Relaxed structures: PbPdO2

One point defect at a time was put into PbPdO2: O vacancy; Pb-on-Pd antisite. The perfect cell has 32 atoms. Its lattice was held, and the atoms relaxed.

A neutral O vacancy in PbPdO2 (Imma), 32-atom cell, relaxed in r2SCAN:
31
Lattice="5.4638 0 4.7141 5.4638 0 -4.7141 0 9.4549 -4.7141" pbc="T T T"
Pb 5.456 7.055 -7.197
Pd 2.765 9.434 -7.045
O 4.098 5.647 -5.893
O 6.826 5.666 -5.894
O 4.098 8.471 -5.893
O 6.769 8.515 -5.945
Pd 5.464 4.716 -4.714
Pb 8.218 7.203 -4.659
Pd 5.431 9.434 -4.741
Pd 5.654 0.035 -4.553
Pb 2.74 7.055 -4.588
O 4.123 3.77 -3.493
O 6.83 3.775 -3.536
O 4.186 0.951 -3.44
Pd 8.006 0.035 -2.518
Pd 8.195 4.716 -2.358
Pb 5.442 7.203 -2.412
Pd 2.732 4.708 -2.336
Pb 5.52 2.367 -2.229
O 4.098 5.678 -1.179
O 6.834 5.666 -1.177
O 4.098 8.639 -1.179
O 6.89 8.515 -1.126
Pb 8.245 2.312 -0.062
Pb 2.676 2.367 -0.128
Pd 5.464 4.708 -0.021
O 4.009 0.951 1.083
O 4.073 3.77 1.136
O 6.83 0.908 1.179
O 6.83 3.754 1.179
Pb 5.415 2.312 2.419

A neutral O vacancy in PbPdO2 (Imma), 32-atom cell, relaxed in PBEsol:
31
Lattice="5.4331 0 4.6289 5.4331 0 -4.6289 0 9.4519 -4.6289" pbc="T T T"
Pb 5.425 7.062 -7.107
Pd 2.746 9.431 -6.925
O 4.075 5.653 -5.786
O 6.788 5.667 -5.79
O 4.075 8.471 -5.786
O 6.734 8.513 -5.834
Pd 5.433 4.717 -4.629
Pd 5.404 9.431 -4.647
Pd 5.616 0.039 -4.477
Pb 2.724 7.062 -4.465
Pb 8.171 7.192 -4.537
O 6.791 3.781 -3.472
O 4.153 0.95 -3.387
O 4.101 3.765 -3.435
Pd 7.967 0.039 -2.466
Pb 5.412 7.192 -2.406
Pd 2.719 4.705 -2.298
Pd 8.15 4.717 -2.314
Pb 5.507 2.339 -2.16
O 4.075 5.673 -1.157
O 6.795 5.667 -1.153
O 4.075 8.645 -1.157
O 6.848 8.513 -1.109
Pb 2.642 2.339 -0.154
Pb 8.2 2.318 -0.104
Pd 5.431 4.705 -0.016
O 3.997 0.95 1.073
O 4.049 3.765 1.12
O 6.791 0.913 1.157
O 6.791 3.751 1.157
Pb 5.383 2.318 2.418

A neutral O vacancy in PbPdO2 (Imma), 32-atom cell, relaxed in r2SCAN+rVV10:
31
Lattice="5.4576 0 4.6388 5.4576 0 -4.6388 0 9.4358 -4.6388" pbc="T T T"
Pb 5.448 7.039 -7.109
Pd 2.761 9.412 -6.934
O 6.761 8.488 -5.853
O 4.093 5.646 -5.799
O 6.817 5.666 -5.8
O 4.093 8.441 -5.799
Pd 5.425 9.412 -4.663
Pd 5.458 4.707 -4.637
Pb 8.208 7.191 -4.562
Pd 5.654 0.042 -4.474
Pb 2.739 7.039 -4.488
O 6.822 3.755 -3.479
O 4.179 0.96 -3.383
O 4.119 3.751 -3.436
Pd 7.99 0.042 -2.484
Pb 5.436 7.191 -2.397
Pd 2.729 4.699 -2.299
Pd 8.186 4.707 -2.322
Pb 5.52 2.354 -2.166
O 4.093 5.68 -1.16
O 6.827 5.666 -1.159
O 4.093 8.627 -1.16
O 6.883 8.488 -1.105
Pb 2.667 2.354 -0.154
Pb 8.238 2.307 -0.086
Pd 5.457 4.699 -0.02
O 4.007 0.96 1.064
O 4.067 3.751 1.116
O 6.822 0.916 1.16
O 6.822 3.735 1.16
Pb 5.406 2.307 2.405

A neutral Pb-on-Pd antisite in PbPdO2 (Imma), 32-atom cell, relaxed in r2SCAN:
{"group": "C2/m", "cell": {"a": 9.428, "b": 10.928, "c": 10.565, "beta": 116.5}, "sites": [["O", "8j", 0.1708, 0.3754, 0.1004], ["O", "8j", 0.1725, 0.1232, 0.0916], ["O", "8j", 0.1753, 0.1233, 0.5989], ["O", "8j", 0.2146, 0.3648, 0.6289], ["Pb", "2d", 0, 0.5, 0.5], ["Pb", "4i", 0.0927, 0, 0.2326], ["Pb", "4i", 0.1164, 0.5, 0.2492], ["Pb", "8j", 0.1207, 0.25, 0.7539], ["Pd", "2c", 0, 0, 0.5], ["Pd", "4f", 0.25, 0.25, 0.5], ["Pd", "4g", 0, 0.2488, 0], ["Pd", "4i", 0.2485, 0.5, 0.0035]]}

A neutral Pb-on-Pd antisite in PbPdO2 (Imma), 32-atom cell, relaxed in PBEsol:
{"group": "C2/m", "cell": {"a": 9.258, "b": 10.866, "c": 10.525, "beta": 116.09}, "sites": [["O", "8j", 0.1712, 0.3751, 0.0998], ["O", "8j", 0.1727, 0.1231, 0.093], ["O", "8j", 0.1753, 0.1234, 0.5991], ["O", "8j", 0.2158, 0.3643, 0.6295], ["Pb", "2d", 0, 0.5, 0.5], ["Pb", "4i", 0.0883, 0, 0.2333], ["Pb", "4i", 0.1119, 0.5, 0.2477], ["Pb", "8j", 0.1156, 0.2503, 0.7533], ["Pd", "2c", 0, 0, 0.5], ["Pd", "4f", 0.25, 0.25, 0.5], ["Pd", "4g", 0, 0.2487, 0], ["Pd", "4i", 0.2484, 0.5, 0.0026]]}

A neutral Pb-on-Pd antisite in PbPdO2 (Imma), 32-atom cell, relaxed in r2SCAN+rVV10:
{"group": "C2/m", "cell": {"a": 9.278, "b": 10.915, "c": 10.514, "beta": 116.18}, "sites": [["O", "8j", 0.1713, 0.3752, 0.1013], ["O", "8j", 0.1732, 0.123, 0.093], ["O", "8j", 0.176, 0.1233, 0.6001], ["O", "8j", 0.2155, 0.3648, 0.6299], ["Pb", "2d", 0, 0.5, 0.5], ["Pb", "4i", 0.0901, 0, 0.233], ["Pb", "4i", 0.1131, 0.5, 0.2482], ["Pb", "8j", 0.1175, 0.2501, 0.7535], ["Pd", "2c", 0, 0, 0.5], ["Pd", "4f", 0.25, 0.25, 0.5], ["Pd", "4g", 0, 0.2486, 0], ["Pd", "4i", 0.2479, 0.5, 0.0029]]}
